Relaxed structures: Sb

In pure Sb, one Sb atom in 32 was replaced by Si, Ge or Bi. All runs used one cell of 32 atoms, in which the atoms and the lattice relaxed.

Si substituting for Sb in Sb (R-3m), 1 in 32, relaxed in PBEsol (VASP):
{"group": "R3m", "cell": {"a": 17.134, "c": 11.09}, "sites": [["Sb", "3a", 0, 0, 0.7371], ["Sb", "9b", 0.0767, 0.1533, 0.3932], ["Sb", "9b", 0.0833, 0.1666, 0.9304], ["Sb", "9b", 0.1631, 0.0816, 0.0744], ["Sb", "9b", 0.1669, 0.3338, 0.0704], ["Sb", "9b", 0.1672, 0.0836, 0.597], ["Sb", "9b", 0.1676, 0.3352, 0.5989], ["Sb", "18c", 0.0004, 0.2486, 0.2641], ["Sb", "18c", 0.0828, 0.4159, 0.4044], ["Si", "3a", 0, 0, 0.259]]}

Ge substituting for Sb in Sb (R-3m), 1 in 32, relaxed in r2SCAN (VASP):
{"group": "R3m", "cell": {"a": 17.216, "c": 11.691}, "sites": [["Ge", "3a", 0, 0, 0.2645], ["Sb", "3a", 0, 0, 0.732], ["Sb", "9b", 0.0784, 0.1568, 0.3921], ["Sb", "9b", 0.0833, 0.1667, 0.9353], ["Sb", "9b", 0.1652, 0.0826, 0.0676], ["Sb", "9b", 0.167, 0.3339, 0.0651], ["Sb", "9b", 0.167, 0.3341, 0.6027], ["Sb", "9b", 0.167, 0.0835, 0.6017], ["Sb", "18c", 0.0005, 0.2485, 0.269], ["Sb", "18c", 0.0831, 0.4159, 0.3993]]}

Bi substituting for Sb in Sb (R-3m), 1 in 32, relaxed in r2SCAN (VASP):
{"group": "R3m", "cell": {"a": 17.401, "c": 11.598}, "sites": [["Bi", "3a", 0, 0, 0.2662], ["Sb", "3a", 0, 0, 0.7316], ["Sb", "9b", 0.0002, 0.5001, 0.7321], ["Sb", "9b", 0.0007, 0.5004, 0.2674], ["Sb", "9b", 0.0835, 0.167, 0.934], ["Sb", "9b", 0.085, 0.17, 0.4009], ["Sb", "9b", 0.1665, 0.0833, 0.6014], ["Sb", "9b", 0.167, 0.0835, 0.0632], ["Sb", "18c", 0.0003, 0.2506, 0.269], ["Sb", "18c", 0.0003, 0.2498, 0.7319]]}

Bi substituting for Sb in Sb (R-3m), 1 in 32, relaxed in PBEsol (VASP):
{"group": "R3m", "cell": {"a": 17.321, "c": 11.062}, "sites": [["Bi", "3a", 0, 0, 0.2622], ["Sb", "3a", 0, 0, 0.7362], ["Sb", "9b", 0.0001, 0.5, 0.7365], ["Sb", "9b", 0.0009, 0.5004, 0.263], ["Sb", "9b", 0.0835, 0.167, 0.9299], ["Sb", "9b", 0.0849, 0.1698, 0.4051], ["Sb", "9b", 0.1665, 0.0832, 0.597], ["Sb", "9b", 0.1677, 0.0838, 0.0678], ["Sb", "18c", 0.0001, 0.2498, 0.7364], ["Sb", "18c", 0.0001, 0.2504, 0.2642]]}
